Hexagonal ZrMn6Sn6 from first principles

The starting structure is Materials Project mp-768613.

VASP relaxed the atoms and the lattice in PBE, with PBE PAW potentials (Mn_pv, Zr_sv, Sn_d), a 520 eV cutoff, Gaussian smearing of 0.1 eV and 6×6×3 k-points along the computed cell's own vectors. The spins are collinear and spin–orbit coupling is left out, so no moment has an orbital part. An atom's moment is the part within a sphere round it, so the atoms' moments needn't add up to the cell's. In a test, such moments on V to Ni lay typically 0.2 to 0.4 μB from measured ordered moments. In a test, a search of spin orders like the one below ended with antiparallel spins for three in four known antiferromagnets, and with parallel ones for seven in eight ferromagnets.

Computing times, on virtual CPUs of a shared server
Method | k-points | Work | Runs | Total CPU time
PBE (VASP) | 6×6×3 | 1 cell of 13 atoms, relaxed | 5 | 5.3 h
A total includes any relaxation, mostly from another method's geometry, and further runs for band edges, spin states, other properties or references, whose cells and meshes can differ.

The PBE formation energy is against the pure elements, each relaxed by the same method, and has no fitted corrections. In a test on known compounds, such values lay typically 0.05 eV per atom from measured enthalpies, and over 0.18 in one case of ten. It doesn't show whether the crystal is stable against other compounds.

Net spin moment of the 13-atom cell: PBE gives 12.96 μB
Formation energy: PBE gives −0.087 eV/atom
Volume: PBE gives 17.39 Å³ per atom

In PBE the state given has parallel spins, and no gap or one of under 0.1 eV. Its spins started with sizes of 4 μB on Mn. The crystal was first relaxed from a start with parallel spins, and two other patterns of signs were then tried at that geometry. The first state is the one given. The nearest other had antiparallel spins that cancel, and lay 42 meV per atom of Mn above it. An order that wasn't tried may lie lower. The relaxation kept the symmetry of the atoms and their starting spins. Any distortions of under 0.02 Å were then averaged out.

The crystal is hexagonal (P6/mmm). Its 13-atom cell in fractional coordinates:
a, b, c = 5.4, 5.4, 8.954 Å; α, β, γ = 90°, 90°, 120°
Mn 0 0.5 0.2475
Mn 0 0.5 0.7525
Mn 0.5 0.5 0.2475
Mn 0.5 0.5 0.7525
Mn 0.5 0 0.2475
Mn 0.5 0 0.7525
Zr 0 0 0
Sn 0.3333 0.6667 0
Sn 0.3333 0.6667 0.5
Sn 0 0 0.3279
Sn 0 0 0.6721
Sn 0.6667 0.3333 0
Sn 0.6667 0.3333 0.5

Spin moments in μB, in the same order of atoms:
PBE: 2.34 2.34 2.34 2.34 2.34 2.34 −0.31 −0.11 −0.13 −0.12 −0.12 −0.11 −0.13

The measured lattice constant a is 5.462 Å at 300 K (Mazet, 2000), while PBE gives 5.400 Å. The measured lattice constant c is 8.992 Å at 300 K (Mazet, 2000), while PBE gives 8.954 Å. The measured ordered moment of Mn is 2.11 μB at 2 K (Mazet et al., 1999; one of 2 reports; it includes the orbital moment), while PBE gives 2.34 μB.